Relaxed structures: PN2F5

In PN2F5, every F atom was replaced by Cl or Br. Each began in the structure of PN2F5, and the atoms and the lattice relaxed within its symmetry.

PN2Cl5 (P1), relaxed in r2SCAN+D3(BJ) (our DFT code):
8
Lattice="5.9994 -0.6959 -0.4952 1.1163 5.7803 0.4191 1.8819 1.1547 6.0021" pbc="T T T"
P 1.155 5.78 0.444
Cl 6.324 3.331 0.514
Cl 1.903 0.534 0.594
Cl 5.251 0.224 1.341
N 3.346 3.249 2.473
N 4.226 3.114 3.107
Cl 6.835 1.733 4.407
Cl 3.831 5.996 4.697

PN2Cl5 (P1), relaxed in HSE06+D3(BJ) (our DFT code):
8
Lattice="5.9954 -0.6982 -0.544 1.1126 5.837 0.391 1.8314 1.1458 6.0149" pbc="T T T"
Cl 6.306 3.396 0.423
P 1.149 5.838 0.416
Cl 1.903 0.51 0.577
Cl 5.278 0.204 1.286
N 3.312 3.252 2.465
N 4.205 3.157 3.079
Cl 6.791 1.738 4.391
Cl 3.747 6.058 4.68

PN2Cl5 (P1), relaxed in rev-vdW-DF2 (CP2K):
8
Lattice="5.8947 -0.6065 -0.5392 1.18 5.7501 0.4696 1.8332 1.2302 6.0062" pbc="T T T"
P 0.061 0.009 0.028
Cl 6.229 3.406 0.54
Cl 1.964 0.51 0.596
Cl 5.199 0.351 1.341
N 3.372 3.195 2.308
N 4.02 3.198 3.222
Cl 6.726 1.971 4.374
Cl 3.832 6.014 4.747

PN2Br5 (P1), relaxed in BEEF-vdW (VASP):
8
Lattice="5.8268 -0.8985 -1.2989 0.8598 5.974 1.1093 1.2428 1.7564 8.3083" pbc="T T T"
Br 5.819 3.248 0.268
Br 2.248 0.318 0.523
Br 4.51 0.851 1.933
N 2.759 3.484 3.788
N 3.419 3.833 4.611
Br 6.167 2.132 5.639
Br 3.13 6.293 6.919
P 2.481 7.348 8.749

PN2Br5 (P1), relaxed in HSE06+D3(BJ) (our DFT code):
8
Lattice="5.6274 -0.8852 -0.9194 0.8799 5.8618 1.0211 1.5323 1.7382 7.3701" pbc="T T T"
Br 1.998 0.328 0.563
Br 5.619 3.091 0.62
Br 4.485 0.736 1.951
N 2.934 3.483 3.417
N 3.714 3.714 4.14
Br 6.181 2.136 5.251
Br 3.411 6.311 6.03
P 2.662 7.235 7.832

PN2Br5 (P1), relaxed in rev-vdW-DF2 (CP2K):
8
Lattice="5.675 -0.8318 -0.919 0.9354 5.8045 1.0314 1.5763 1.7242 7.4686" pbc="T T T"
Br 2.119 0.408 0.647
Br 5.672 3.116 0.704
Br 4.643 0.626 2.036
N 2.974 3.346 3.26
N 3.582 3.664 4.145
Br 6.266 2.306 5.293
Br 3.551 6.235 6.163
P 2.774 7.252 7.986
